Relaxed structures: Ba2Ag2Zn4GaPb

A uniaxial stress strained Ba2Ag2Zn4GaPb along [010]. Positive strain is tensile. Indices refer to the conventional cell of the ordered crystal (C2). The atoms and the rest of the lattice relaxed, so that the only stress is the imposed one.

Ba2Ag2Zn4GaPb (C2), relaxed in SOGGA (VASP):
{"group": "C2", "cell": {"a": 6.632, "b": 10.369, "c": 6.62, "beta": 90.34}, "sites": [["Ag", "4c", 0.2144, 0.2527, 0.2776], ["Ba", "2a", 0, 0.9932, 0], ["Ba", "2b", 0, 0.516, 0.5], ["Ga", "2b", 0, 0.0984, 0.5], ["Pb", "2a", 0, 0.6427, 0], ["Zn", "2a", 0, 0.3686, 0], ["Zn", "2b", 0, 0.859, 0.5], ["Zn", "4c", 0.2119, 0.2545, 0.7209]]}

Ba2Ag2Zn4GaPb (C2), -0.8% uniaxial strain along [010], relaxed in r2SCAN (VASP):
{"group": "C2", "cell": {"a": 6.764, "b": 10.456, "c": 6.766, "beta": 90.54}, "sites": [["Ag", "4c", 0.2172, 0.2522, 0.2776], ["Ba", "2a", 0, 0.9944, 0], ["Ba", "2b", 0, 0.5151, 0.5], ["Ga", "2b", 0, 0.1024, 0.5], ["Pb", "2a", 0, 0.6407, 0], ["Zn", "2a", 0, 0.3653, 0], ["Zn", "2b", 0, 0.8623, 0.5], ["Zn", "4c", 0.2138, 0.2537, 0.7212]]}

Ba2Ag2Zn4GaPb (C2), -0.8% uniaxial strain along [010], relaxed in PBEsol (VASP):
{"group": "C2", "cell": {"a": 6.68, "b": 10.333, "c": 6.681, "beta": 90.34}, "sites": [["Ag", "4c", 0.2157, 0.2527, 0.2772], ["Ba", "2a", 0, 0.994, 0], ["Ba", "2b", 0, 0.5157, 0.5], ["Ga", "2b", 0, 0.0999, 0.5], ["Pb", "2a", 0, 0.6415, 0], ["Zn", "2a", 0, 0.367, 0], ["Zn", "2b", 0, 0.8596, 0.5], ["Zn", "4c", 0.213, 0.2546, 0.7212]]}

Ba2Ag2Zn4GaPb (C2), -0.8% uniaxial strain along [010], relaxed in SOGGA (VASP):
{"group": "C2", "cell": {"a": 6.648, "b": 10.289, "c": 6.64, "beta": 90.3}, "sites": [["Ag", "4c", 0.2149, 0.2528, 0.2773], ["Ba", "2a", 0, 0.9939, 0], ["Ba", "2b", 0, 0.5158, 0.5], ["Ga", "2b", 0, 0.0989, 0.5], ["Pb", "2a", 0, 0.6421, 0], ["Zn", "2a", 0, 0.3679, 0], ["Zn", "2b", 0, 0.8586, 0.5], ["Zn", "4c", 0.2125, 0.2547, 0.7211]]}

Ba2Ag2Zn4GaPb (C2), -1.6% uniaxial strain along [010], relaxed in r2SCAN (VASP):
{"group": "C2", "cell": {"a": 6.783, "b": 10.371, "c": 6.787, "beta": 90.52}, "sites": [["Ag", "4c", 0.2179, 0.2523, 0.2772], ["Ba", "2a", 0, 0.9949, 0], ["Ba", "2b", 0, 0.5149, 0.5], ["Ga", "2b", 0, 0.1032, 0.5], ["Pb", "2a", 0, 0.64, 0], ["Zn", "2a", 0, 0.3646, 0], ["Zn", "2b", 0, 0.8622, 0.5], ["Zn", "4c", 0.2143, 0.2539, 0.7218]]}

Ba2Ag2Zn4GaPb (C2), -1.6% uniaxial strain along [010], relaxed in PBEsol (VASP):
{"group": "C2", "cell": {"a": 6.698, "b": 10.25, "c": 6.701, "beta": 90.32}, "sites": [["Ag", "4c", 0.2163, 0.2528, 0.2768], ["Ba", "2a", 0, 0.9946, 0], ["Ba", "2b", 0, 0.5155, 0.5], ["Ga", "2b", 0, 0.1005, 0.5], ["Pb", "2a", 0, 0.6409, 0], ["Zn", "2a", 0, 0.3662, 0], ["Zn", "2b", 0, 0.8592, 0.5], ["Zn", "4c", 0.2135, 0.2548, 0.7216]]}

Ba2Ag2Zn4GaPb (C2), -1.6% uniaxial strain along [010], relaxed in SOGGA (VASP):
{"group": "C2", "cell": {"a": 6.666, "b": 10.206, "c": 6.66, "beta": 90.27}, "sites": [["Ag", "4c", 0.2154, 0.253, 0.2769], ["Ba", "2a", 0, 0.9944, 0], ["Ba", "2b", 0, 0.5157, 0.5], ["Ga", "2b", 0, 0.0995, 0.5], ["Pb", "2a", 0, 0.6416, 0], ["Zn", "2a", 0, 0.3672, 0], ["Zn", "2b", 0, 0.8582, 0.5], ["Zn", "4c", 0.2129, 0.2548, 0.7214]]}

Ba2Ag2Zn4GaPb (C2), -2.4% uniaxial strain along [010], relaxed in r2SCAN (VASP):
{"group": "C2", "cell": {"a": 6.802, "b": 10.287, "c": 6.806, "beta": 90.48}, "sites": [["Ag", "4c", 0.2188, 0.2524, 0.2768], ["Ba", "2a", 0, 0.9953, 0], ["Ba", "2b", 0, 0.5146, 0.5], ["Ga", "2b", 0, 0.104, 0.5], ["Pb", "2a", 0, 0.6392, 0], ["Zn", "2a", 0, 0.3636, 0], ["Zn", "2b", 0, 0.8621, 0.5], ["Zn", "4c", 0.2151, 0.2543, 0.7222]]}

Ba2Ag2Zn4GaPb (C2), -2.4% uniaxial strain along [010], relaxed in PBEsol (VASP):
{"group": "C2", "cell": {"a": 6.716, "b": 10.167, "c": 6.721, "beta": 90.29}, "sites": [["Ag", "4c", 0.217, 0.253, 0.2765], ["Ba", "2a", 0, 0.9951, 0], ["Ba", "2b", 0, 0.5153, 0.5], ["Ga", "2b", 0, 0.1012, 0.5], ["Pb", "2a", 0, 0.6403, 0], ["Zn", "2a", 0, 0.3652, 0], ["Zn", "2b", 0, 0.8589, 0.5], ["Zn", "4c", 0.2142, 0.255, 0.7219]]}

Ba2Ag2Zn4GaPb (C2), -2.4% uniaxial strain along [010], relaxed in SOGGA (VASP):
{"group": "C2", "cell": {"a": 6.684, "b": 10.123, "c": 6.68, "beta": 90.24}, "sites": [["Ag", "4c", 0.2162, 0.2531, 0.2767], ["Ba", "2a", 0, 0.9951, 0], ["Ba", "2b", 0, 0.5154, 0.5], ["Ga", "2b", 0, 0.1002, 0.5], ["Pb", "2a", 0, 0.641, 0], ["Zn", "2a", 0, 0.3661, 0], ["Zn", "2b", 0, 0.8579, 0.5], ["Zn", "4c", 0.2136, 0.255, 0.7217]]}

Ba2Ag2Zn4GaPb (C2), -2.4% uniaxial strain along [010], other dimensions held, relaxed in r2SCAN (VASP):
{"group": "C2", "cell": {"a": 6.743, "b": 10.287, "c": 6.748, "beta": 90.56}, "sites": [["Ag", "4c", 0.218, 0.2524, 0.2766], ["Ba", "2a", 0, 0.9947, 0], ["Ba", "2b", 0, 0.5145, 0.5], ["Ga", "2b", 0, 0.103, 0.5], ["Pb", "2a", 0, 0.6397, 0], ["Zn", "2a", 0, 0.3653, 0], ["Zn", "2b", 0, 0.8619, 0.5], ["Zn", "4c", 0.215, 0.2541, 0.7225]]}

Ba2Ag2Zn4GaPb (C2), -2.4% uniaxial strain along [010], other dimensions held, relaxed in PBEsol (VASP):
{"group": "C2", "cell": {"a": 6.662, "b": 10.167, "c": 6.661, "beta": 90.37}, "sites": [["Ag", "4c", 0.2165, 0.2529, 0.2764], ["Ba", "2a", 0, 0.9946, 0], ["Ba", "2b", 0, 0.5152, 0.5], ["Ga", "2b", 0, 0.1003, 0.5], ["Pb", "2a", 0, 0.6407, 0], ["Zn", "2a", 0, 0.3668, 0], ["Zn", "2b", 0, 0.8589, 0.5], ["Zn", "4c", 0.214, 0.2549, 0.7222]]}

Ba2Ag2Zn4GaPb (C2), -2.4% uniaxial strain along [010], other dimensions held, relaxed in SOGGA (VASP):
{"group": "C2", "cell": {"a": 6.631, "b": 10.123, "c": 6.62, "beta": 90.34}, "sites": [["Ag", "4c", 0.2155, 0.2531, 0.2765], ["Ba", "2a", 0, 0.9944, 0], ["Ba", "2b", 0, 0.5154, 0.5], ["Ga", "2b", 0, 0.0992, 0.5], ["Pb", "2a", 0, 0.6414, 0], ["Zn", "2a", 0, 0.3678, 0], ["Zn", "2b", 0, 0.8578, 0.5], ["Zn", "4c", 0.2133, 0.255, 0.7222]]}
